Crystal record: Y4PdAg2Ga (R-3m)

The starting structure is a calculated one from the Alexandria database (agm004792323).

Method
The geometry is from r2SCAN (our DFT code, 500 eV cutoff) under symmetry constraints. Single-point runs followed with the hybrid HSE06 (our DFT code). Values from PBEsol (our DFT code) follow a separate relaxation.

Computing times, on virtual CPUs of a shared Intel Xeon server
Method | k-points | One run
r2SCAN (our DFT code) | 8×8×8 | 2.1 min on 1 CPU
r2SCAN (VASP) | 8×8×8 | not given
PBEsol (our DFT code) | 8×8×8 | 1.7 min on 1 CPU
r2SCAN+D3(BJ)+SOC (our DFT code) | 8×8×8 | 3.1 min on 2 CPUs
HSE06 (our DFT code) | 8×8×8 | 62 s on 16 CPUs
HISS (our DFT code) | 8×8×8 | 63 s on 16 CPUs
One run is the wall time to compute the 8-atom cell from scratch, at fixed geometry with those k-points, plus any analysis of its bands, orbitals and charges, which differs between methods.

HSE06 tends to make a metal's bands too wide and its moments too large, so a GGA is often nearer to measurement. The density of states is a broadened average over interpolated bands, and can be 20% or more from the value at the Fermi level itself.

Structure
The crystal is trigonal (R-3m). Its primitive cell in JSON:
{"lattice_angstrom": [[2.5301, 4.3822, 0.0], [-2.5301, 4.3822, 0.0], [0.0, -2.9215, 8.276]], "species": ["Ga", "Y", "Y", "Y", "Y", "Pd", "Ag", "Ag"], "fractional": [[0.5, 0.5, 0.5], [0.1225, 0.1225, 0.3675], [0.8775, 0.8775, 0.6325], [0.373, 0.373, 0.1189], [0.627, 0.627, 0.8811], [0.0, 0.0, 0.0], [0.2469, 0.2469, 0.7408], [0.7531, 0.7531, 0.2592]]}

Stability
At 0 K, PBEsol finds no imaginary vibration at the zone centre.

Properties
Property | Method and value
Formation energy (eV/atom) | r2SCAN gives −0.579, PBEsol gives −0.557
Volume per atom (Å³) | r2SCAN gives 22.94, PBEsol gives 22.17
Bulk modulus (GPa) | PBEsol gives 81
Density of states at E_F (states/eV per atom) | r2SCAN gives 0.64, HSE06 gives 0.57, PBEsol gives 0.70
Shear modulus (GPa) | PBEsol gives 33
Debye temperature from elasticity (K) | PBEsol gives 258

It has no band gap in r2SCAN. It has none in HSE06 or HISS either.